Crystal record: YScGaN3 (Pm)

YScGaN3 was built from YScAlN3 (Pm; itself made from ScN by substitution) by replacing Al by Ga.

We optimised the atoms and lattice with plane-wave r2SCAN in VASP, keeping the symmetry. For comparison we relaxed it with PBE (VASP) and the machine-learned potential MACE-MPA-0.

Computing times, on virtual CPUs of a shared server
Method | k-points | One run
r2SCAN (VASP) | 5×9×4 | 3.9 min on 4 CPUs
PBE (VASP) | 5×9×4 | 4 min on 2 CPUs
MACE-MPA-0 | n/a | under 1 s on 1 CPU
One run is the wall time to compute the 12-atom cell from scratch, at fixed geometry with those k-points, plus any analysis of its bands, orbitals and charges, which differs between methods.

In r2SCAN, the valence edge lies off the points of symmetry and was only roughly located, which at times puts the hole mass 10% or more off.

The crystal is monoclinic (Pm). Its primitive cell in extended XYZ format, in Å:
12
Lattice="-5.7201 0 0.1835 0 3.1983 0 0.259 0 -7.9366" pbc="T T T"
N -1.663 0 -6.645
N -5.484 0 -3.695
N -3.789 0 -1.281
N -4.615 1.599 -6.588
N -2.46 1.599 -4.045
N -0.763 1.599 -1.165
Ga 0.091 0 -7.832
Ga -4.836 1.599 -2.313
Sc -3.024 1.599 0.058
Sc -0.795 1.599 -5.304
Y -3.668 0 -5.157
Y -1.762 0 -2.552

Y has 6 N at 2.29 to 2.50 Å; Sc has 6 N at 2.09 to 2.57 Å.

Property | r2SCAN | PBE | MACE-MPA-0
Band gap (eV) | 1.41 | 1.07 | n/a
Formation energy (eV/atom) | −1.362 | −1.109 | −1.151
Volume per atom (Å³) | 12.09 | 12.28 | 12.40
Harmonic-mean electron mass (m_e) | 0.407 | 0.391 | n/a
Harmonic-mean hole mass (m_e) | 0.59 | 0.59 | n/a

In r2SCAN the gap is indirect; the valence edge is mainly N p; the conduction edge is mainly Sc d and Y d.

At 0 K, MACE-MPA-0 finds it unstable against strain.